Relaxed structures: Sn3Ge2C9

Hydrostatic pressure was applied to Sn3Ge2C9. The atoms and the lattice relaxed at each pressure.

Sn3Ge2C9 (R3m), relaxed in rev-vdW-DF2 (VASP):
{"group": "R3m", "cell": {"a": 3.009, "c": 64.192}, "sites": [["C", "3a", 0, 0, 0.0139], ["C", "3a", 0, 0, 0.2098], ["C", "3a", 0, 0, 0.2331], ["C", "3a", 0, 0, 0.3398], ["C", "3a", 0, 0, 0.6067], ["C", "3a", 0, 0, 0.6304], ["C", "3a", 0, 0, 0.7332], ["C", "3a", 0, 0, 0.9083], ["C", "3a", 0, 0, 0.9316], ["Ge", "3a", 0, 0, 0.3088], ["Ge", "3a", 0, 0, 0.5301], ["Sn", "3a", 0, 0, 0.0492], ["Sn", "3a", 0, 0, 0.4879], ["Sn", "3a", 0, 0, 0.7673]]}

Sn3Ge2C9 (R3m), at 0.5 GPa, relaxed in rev-vdW-DF2 (VASP):
{"group": "R3m", "cell": {"a": 3.006, "c": 64.055}, "sites": [["C", "3a", 0, 0, 0.0685], ["C", "3a", 0, 0, 0.0917], ["C", "3a", 0, 0, 0.2667], ["C", "3a", 0, 0, 0.3696], ["C", "3a", 0, 0, 0.3933], ["C", "3a", 0, 0, 0.6601], ["C", "3a", 0, 0, 0.767], ["C", "3a", 0, 0, 0.7904], ["C", "3a", 0, 0, 0.986], ["Ge", "3a", 0, 0, 0.4701], ["Ge", "3a", 0, 0, 0.6911], ["Sn", "3a", 0, 0, 0.2325], ["Sn", "3a", 0, 0, 0.5123], ["Sn", "3a", 0, 0, 0.9507]]}

Sn3Ge2C9 (R3m), at 1 GPa, relaxed in rev-vdW-DF2 (VASP):
{"group": "R3m", "cell": {"a": 3.002, "c": 63.928}, "sites": [["C", "3a", 0, 0, 0.0685], ["C", "3a", 0, 0, 0.0918], ["C", "3a", 0, 0, 0.2665], ["C", "3a", 0, 0, 0.3696], ["C", "3a", 0, 0, 0.3933], ["C", "3a", 0, 0, 0.66], ["C", "3a", 0, 0, 0.7671], ["C", "3a", 0, 0, 0.7905], ["C", "3a", 0, 0, 0.9859], ["Ge", "3a", 0, 0, 0.4702], ["Ge", "3a", 0, 0, 0.6911], ["Sn", "3a", 0, 0, 0.2323], ["Sn", "3a", 0, 0, 0.5125], ["Sn", "3a", 0, 0, 0.9506]]}

Sn3Ge2C9 (R3m), at 1.5 GPa, relaxed in rev-vdW-DF2 (VASP):
{"group": "R3m", "cell": {"a": 2.998, "c": 63.813}, "sites": [["C", "3a", 0, 0, 0.0141], ["C", "3a", 0, 0, 0.2094], ["C", "3a", 0, 0, 0.2328], ["C", "3a", 0, 0, 0.34], ["C", "3a", 0, 0, 0.6066], ["C", "3a", 0, 0, 0.6304], ["C", "3a", 0, 0, 0.7337], ["C", "3a", 0, 0, 0.9081], ["C", "3a", 0, 0, 0.9315], ["Ge", "3a", 0, 0, 0.3089], ["Ge", "3a", 0, 0, 0.5296], ["Sn", "3a", 0, 0, 0.0495], ["Sn", "3a", 0, 0, 0.4874], ["Sn", "3a", 0, 0, 0.7679]]}
